Crystal record: Na2InGaSe4 (Amm2)

This crystal was built from Ag2InGaTe4 (I-42m) by replacing Ag by Na, then rearranging the Ga and In atoms into a pattern of space group Amm2, then replacing Te by Se.

VASP relaxed the cell in HSE06, with PBE PAW potentials (Na_pv, Ga_d, Se, In_d), a 450 eV cutoff, Gaussian smearing of 0.02 eV, 25% exact exchange screened at 0.2 1/Å, and energies, forces and stresses corrected to twice the k-points along each axis by r2SCAN's change. A copy was also relaxed with r2SCAN (VASP) and the machine-learned potential MACE-MPA-0.

Computing times, on virtual CPUs of a shared Intel Xeon server
Method | k-points | One run
HSE06 (VASP) | 4×2×2 | 3.5 min on 6 CPUs
r2SCAN (VASP) | 6×4×4 | 4.2 min on 1 CPU
LAK (VASP) | 6×4×4 | 3.1 min on 2 CPUs
LMBJ (VASP) | 6×4×4 | 4.7 min on 1 CPU
sX-LDA (VASP) | 4×2×2 | 2.8 min on 6 CPUs
MACE-MPA-0 | n/a | under 1 s on 1 CPU
One run is the wall time to compute the 8-atom cell from scratch, at fixed geometry with those k-points, plus any analysis of its bands, orbitals and charges, which differs between methods. Semilocal runs correct the energies, forces and stresses of HSE06 (VASP) and sX-LDA (VASP) for a coarse k-mesh, and a single run's time leaves them out.

The HSE06 k-mesh is coarse, which can put its gap about 0.05 eV off.

The crystal is orthorhombic, Amm2 (No. 38), with a = 4.060 Å, b = 8.134 Å, c = 13.909 Å. Its sites are Ga 2a (0, 0, 0.4970); In 2a (0, 0, 0.0025); Na 4e (1/2, 0.257, 0.2499); Se 4d (0, 0.240, 0.3930), 2b (1/2, 0, 0.1164), 2b (1/2, 0, 0.5982).

At 0 K, PBEsol in the program VASP finds almost no stiffness against one strain.

Property | HSE06 | r2SCAN | MACE-MPA-0
Band gap (eV) | 1.81 | 1.25 | n/a
Formation energy (eV/atom) | −0.923 | −0.957 | −0.808
Volume per atom (Å³) | 28.71 | 28.48 | 29.48
Bulk modulus (GPa) | n/a | n/a | 32
Harmonic-mean electron mass (m_e) | 0.197 | 0.194 | n/a
Highest TO phonon at Γ (cm⁻¹) | n/a | n/a | 224

In HSE06 the gap is direct; the valence edge is mainly Se p; the conduction edge is mainly Ga s and Se s. Local-orbital PBEsol in the program GPAW disagrees on the harmonic-mean electron mass, giving 0.571 m_e. LMBJ in the program VASP disagrees on the harmonic-mean electron mass, giving 0.319 m_e.